Computed properties of Sr3Ca2Al5Sn (P-6m2)

The starting structure is a calculated one from the Open Quantum Materials Database.

Structure relaxed by r2SCAN in the program VASP. Also run on that structure: the hybrid HSE06 (VASP). Relaxed separately: PBEsol (VASP) and the machine-learned potential PET-OMat-S.

Computing times, on virtual CPUs of a shared Intel Xeon server
Method | k-points | One run
r2SCAN (VASP) | 6×6×3 | not given
r2SCAN (GPAW) | 6×6×3 | 2.2 min on 8 CPUs
PBEsol (VASP) | 6×6×3 | not given
MS1 (VASP) | 6×6×3 | not given
revTPSS (VASP) | 6×6×3 | not given
HSE06 (VASP) | 6×6×4 | not given
PET-OMat-S | n/a | under 1 s on 1 CPU
One run is the wall time to compute the 11-atom cell from scratch, at fixed geometry with those k-points, plus any analysis of its bands, orbitals and charges, which differs between methods. HSE06 (VASP) takes its exact exchange from every second k-point along each axis.

HSE06 tends to make a metal's bands too wide and its moments too large, so a GGA is often nearer to measurement. The density of states is a broadened average over interpolated bands, and can be 20% or more from the value at the Fermi level itself. The k-mesh alone can make changes of about 3% in the density of states, so its trend here is hardly resolved.

Property | r2SCAN | PBEsol | PET-OMat-S | HSE06
Formation energy (eV/atom) | −0.394 | −0.354 | −0.350 | n/a
Bulk modulus (GPa) | n/a | n/a | 35 | n/a
Density of states within 0.4 eV of E_F (states/eV per atom) | 0.40 | 0.45 | n/a | 0.32

At 0 K, PET-OMat-S finds no imaginary vibration in a supercell of 44 atoms.

data_Sr3Ca2Al5Sn
_symmetry_space_group_name_H-M 'P-6m2'
_symmetry_Int_Tables_number 187
_cell_length_a 5.742
_cell_length_b 5.742
_cell_length_c 10.654
_cell_angle_alpha 90
_cell_angle_beta 90
_cell_angle_gamma 120
loop_
_atom_site_label
_atom_site_fract_x
_atom_site_fract_y
_atom_site_fract_z
Al1 0.6667 0.3333 0.3047
Al2 0.0113 0.5057 0.5
Ca1 0.3333 0.6667 0.1945
Sr1 0.6667 0.3333 0
Sr2 0 0 0.3238
Sn1 0 0 0